Relaxed structures: CsNO

In CsNO, every O atom was replaced by C, S or Se. Each began in the structure of CsNO, and the atoms and the lattice relaxed within its symmetry.

CsNO (Amm2), relaxed in PBEsol (our DFT code):
{"group": "Amm2", "cell": {"a": 3.587, "b": 5.171, "c": 6.483}, "sites": [["Cs", "2a", 0, 0, 0.4936], ["N", "2b", 0.5, 0, 0.0987], ["O", "2b", 0.5, 0, 0.9077]]}

CsNO (Amm2), relaxed in PBEsol+D3(BJ) (VASP):
{"group": "Amm2", "cell": {"a": 3.534, "b": 5.105, "c": 6.382}, "sites": [["Cs", "2a", 0, 0, 0.4955], ["N", "2b", 0.5, 0, 0.1001], ["O", "2b", 0.5, 0, 0.9044]]}

CsNO (Amm2), relaxed in r2SCAN+D4 (VASP):
{"group": "Amm2", "cell": {"a": 3.634, "b": 5.222, "c": 6.541}, "sites": [["Cs", "2a", 0, 0, 0.4961], ["N", "2b", 0.5, 0, 0.0975], ["O", "2b", 0.5, 0, 0.9064]]}

CsNO (Amm2), relaxed in LDA (CP2K):
{"group": "Amm2", "cell": {"a": 3.586, "b": 5.021, "c": 6.346}, "sites": [["Cs", "2a", 0, 0, 0.4943], ["N", "2b", 0.5, 0, 0.1012], ["O", "2b", 0.5, 0, 0.9046]]}

CsNC (Amm2), relaxed in PBEsol+D3(BJ) (VASP):
{"group": "Amm2", "cell": {"a": 3.913, "b": 5.611, "c": 6.364}, "sites": [["C", "2b", 0.5, 0, 0.9128], ["Cs", "2a", 0, 0, 0.489], ["N", "2b", 0.5, 0, 0.0983]]}

CsNC (Amm2), relaxed in r2SCAN+D4 (VASP):
{"group": "Amm2", "cell": {"a": 4.02, "b": 5.763, "c": 6.529}, "sites": [["C", "2b", 0.5, 0, 0.9162], ["Cs", "2a", 0, 0, 0.4876], ["N", "2b", 0.5, 0, 0.0962]]}

CsNC (Amm2), relaxed in LDA (CP2K):
{"group": "Amm2", "cell": {"a": 3.874, "b": 5.569, "c": 6.319}, "sites": [["C", "2b", 0.5, 0, 0.9124], ["Cs", "2a", 0, 0, 0.4893], ["N", "2b", 0.5, 0, 0.0983]]}

CsNS (Amm2), unstable to distortion according to a learned potential, relaxed in PBEsol (our DFT code):
{"group": "Amm2", "cell": {"a": 3.602, "b": 5.759, "c": 7.045}, "sites": [["Cs", "2a", 0, 0, 0.4764], ["N", "2b", 0.5, 0, 0.1223], ["S", "2b", 0.5, 0, 0.9012]]}

CsNS (Amm2), unstable to distortion according to a learned potential, relaxed in PBEsol+D3(BJ) (VASP):
{"group": "Amm2", "cell": {"a": 3.507, "b": 5.647, "c": 6.962}, "sites": [["Cs", "2a", 0, 0, 0.4792], ["N", "2b", 0.5, 0, 0.1219], ["S", "2b", 0.5, 0, 0.8989]]}

CsNS (Amm2), unstable to distortion according to a learned potential, relaxed in r2SCAN+D4 (VASP):
{"group": "Amm2", "cell": {"a": 3.676, "b": 5.856, "c": 7.136}, "sites": [["Cs", "2a", 0, 0, 0.4767], ["N", "2b", 0.5, 0, 0.1201], ["S", "2b", 0.5, 0, 0.9031]]}

CsNS (Amm2), unstable to distortion according to a learned potential, relaxed in LDA (CP2K):
{"group": "Amm2", "cell": {"a": 3.604, "b": 5.616, "c": 6.949}, "sites": [["Cs", "2a", 0, 0, 0.477], ["N", "2b", 0.5, 0, 0.1237], ["S", "2b", 0.5, 0, 0.8993]]}

CsNSe (Amm2), unstable to distortion according to a learned potential, relaxed in PBEsol (our DFT code):
{"group": "Amm2", "cell": {"a": 3.657, "b": 5.997, "c": 7.224}, "sites": [["Cs", "2a", 0, 0, 0.4681], ["N", "2b", 0.5, 0, 0.1346], ["Se", "2b", 0.5, 0, 0.8973]]}

CsNSe (Amm2), unstable to distortion according to a learned potential, relaxed in PBEsol+D3(BJ) (VASP):
{"group": "Amm2", "cell": {"a": 3.556, "b": 5.855, "c": 7.143}, "sites": [["Cs", "2a", 0, 0, 0.4722], ["N", "2b", 0.5, 0, 0.1342], ["Se", "2b", 0.5, 0, 0.8937]]}

CsNSe (Amm2), unstable to distortion according to a learned potential, relaxed in r2SCAN+D4 (VASP):
{"group": "Amm2", "cell": {"a": 3.737, "b": 6.097, "c": 7.326}, "sites": [["Cs", "2a", 0, 0, 0.4688], ["N", "2b", 0.5, 0, 0.1325], ["Se", "2b", 0.5, 0, 0.8986]]}

CsNSe (Amm2), unstable to distortion according to a learned potential, relaxed in LDA (CP2K):
{"group": "Amm2", "cell": {"a": 3.677, "b": 5.831, "c": 7.136}, "sites": [["Cs", "2a", 0, 0, 0.4695], ["N", "2b", 0.5, 0, 0.1359], ["Se", "2b", 0.5, 0, 0.8946]]}

CsNC (Amm2), held on the lattice of CsNO, relaxed in r2SCAN (our DFT code):
{"group": "Amm2", "cell": {"a": 3.652, "b": 5.239, "c": 6.57}, "sites": [["C", "2b", 0.5, 0, 0.9158], ["Cs", "2a", 0, 0, 0.4906], ["N", "2b", 0.5, 0, 0.0935]]}

CsNC (Amm2), held on the lattice of CsNO, relaxed in PBEsol (our DFT code):
{"group": "Amm2", "cell": {"a": 3.587, "b": 5.171, "c": 6.483}, "sites": [["C", "2b", 0.5, 0, 0.9141], ["Cs", "2a", 0, 0, 0.4906], ["N", "2b", 0.5, 0, 0.0953]]}

CsNC (Amm2), held on the lattice of CsNO, relaxed in PBEsol+D3(BJ) (VASP):
{"group": "Amm2", "cell": {"a": 3.532, "b": 5.106, "c": 6.383}, "sites": [["C", "2b", 0.5, 0, 0.9123], ["Cs", "2a", 0, 0, 0.4908], ["N", "2b", 0.5, 0, 0.0969]]}

CsNC (Amm2), held on the lattice of CsNO, relaxed in r2SCAN+D4 (VASP):
{"group": "Amm2", "cell": {"a": 3.634, "b": 5.223, "c": 6.541}, "sites": [["C", "2b", 0.5, 0, 0.9151], ["Cs", "2a", 0, 0, 0.4906], ["N", "2b", 0.5, 0, 0.0943]]}

CsNC (Amm2), held on the lattice of CsNO, relaxed in LDA (CP2K):
{"group": "Amm2", "cell": {"a": 3.586, "b": 5.021, "c": 6.346}, "sites": [["C", "2b", 0.5, 0, 0.912], ["Cs", "2a", 0, 0, 0.4913], ["N", "2b", 0.5, 0, 0.0967]]}
